Fe3CoPt4Mn4 (Pmm2)

This crystal was built from Fe3CoPt4Ni4 (Pmm2; itself made from Ni3Fe by substitution) by replacing Ni by Mn.

How was it computed?
We optimised the atoms and lattice with plane-wave PBE in VASP, keeping the symmetry. For comparison we relaxed it with the machine-learned potential PET-OMat-S.

Computing times, on virtual CPUs of a shared server
Method | k-points | One run
PBE (VASP) | 8×8×3 | 3.7 min on 16 CPUs
PET-OMat-S | n/a | under 1 s on 1 CPU
One run is the wall time to compute the 12-atom cell from scratch, at fixed geometry with those k-points, plus any analysis of its bands, orbitals and charges, which differs between methods.

The density of states is a broadened average over interpolated bands, and can be 20% or more from the value at the Fermi level itself. The formation energy's elemental references include antiferromagnetic fcc Mn. The spins were started parallel, and another order may lie lower.

Where are the atoms?
data_Fe3CoPt4Mn4
_symmetry_space_group_name_H-M 'Pmm2'
_symmetry_Int_Tables_number 25
_cell_length_a 3.826
_cell_length_b 3.83
_cell_length_c 11.436
_cell_angle_alpha 90
_cell_angle_beta 90
_cell_angle_gamma 90
loop_
_atom_site_label
_atom_site_fract_x
_atom_site_fract_y
_atom_site_fract_z
Fe1 0 0 0.0004
Fe2 0 0 0.6704
Fe3 0 0 0.3292
Co1 0.5 0.5 0.9969
Mn1 0.5 0 0.8416
Mn2 0 0.5 0.84
Mn3 0 0.5 0.5045
Mn4 0.5 0.5 0.3278
Pt1 0.5 0 0.4968
Pt2 0.5 0.5 0.6752
Pt3 0.5 0 0.1582
Pt4 0 0.5 0.1591

What does the calculation predict?
Formation energy (eV/atom): PBE gives −0.065, PET-OMat-S gives −0.117
Spin moment per atom (μB): PBE gives 2.15
Volume per atom (Å³): PBE gives 13.97, PET-OMat-S gives 13.33
Bulk modulus (GPa): PET-OMat-S gives 154
Density of states within 0.4 eV of E_F (states/eV per atom): PBE gives 1.10

It has no band gap in PBE, and the states at the Fermi level are mainly Fe d and Mn d.

What is known of its stability?
At 0 K, PET-OMat-S finds no imaginary vibration in a supercell of 48 atoms.